Computed properties of Ti2V4MoWSi4 (Cm)

Ti2V4MoWSi4 was built from TiV2WSi2 (Amm2; itself made from TiSi2 by substitution) by replacing 50% of the W by Mo in an ordered pattern.

Structure relaxed by r2SCAN in a DFT program. Relaxed separately: the hybrid HSE06 and PBEsol.

Computing times, on virtual CPUs of a shared AMD EPYC server
Method | k-points | One run
r2SCAN | 7×7×6 | 3.2 min on 1 CPU
PBEsol | 7×7×6 | 2.1 min on 1 CPU
r2SCAN+SOC | 7×7×6 | 6.1 min on 4 CPUs
HSE06 | 7×7×6 | 4 min on 16 CPUs
One run is the wall time to compute the 12-atom cell from scratch, at fixed geometry with those k-points, plus any analysis of its bands, orbitals and charges, which differs between methods.

HSE06 tends to make a metal's bands too wide and its moments too large, so a GGA is often nearer to measurement. The density of states is a broadened average over interpolated bands, and can be 20% or more from the value at the Fermi level itself.

data_Ti2V4MoWSi4
_symmetry_space_group_name_H-M 'Cm'
_symmetry_Int_Tables_number 8
_cell_length_a 8.513
_cell_length_b 6.549
_cell_length_c 6.35
_cell_angle_alpha 90
_cell_angle_beta 109.8
_cell_angle_gamma 90
loop_
_atom_site_label
_atom_site_fract_x
_atom_site_fract_y
_atom_site_fract_z
Si1 0.6231 0 0.4917
Si2 0.1236 0 0.4923
Si3 0.3751 0.2508 0.5057
Ti1 0.2051 0.2506 0.8212
V1 0.9551 0 0.8172
V2 0.453 0 0.8164
V3 0.0446 0.2499 0.1762
Mo1 0.7978 0 0.188
W1 0.2978 0 0.188

Formation energy (eV/atom): r2SCAN gives −0.259, HSE06 gives −0.304, PBEsol gives −0.305
Volume per atom (Å³): r2SCAN gives 13.88, HSE06 gives 13.77, PBEsol gives 13.68
Bulk modulus (GPa): r2SCAN gives 189, PBEsol gives 191
Density of states within 0.4 eV of E_F (states/eV per atom): r2SCAN gives 0.67, HSE06 gives 0.47, PBEsol gives 0.72
Shear modulus (GPa): r2SCAN gives 52, PBEsol gives 59
Debye temperature from elasticity (K): r2SCAN gives 383, PBEsol gives 408

It has no band gap in r2SCAN, and the states at the Fermi level are mainly V d and Ti d. It has none in HSE06 either.

At 0 K, PBEsol finds no imaginary vibration at the zone centre.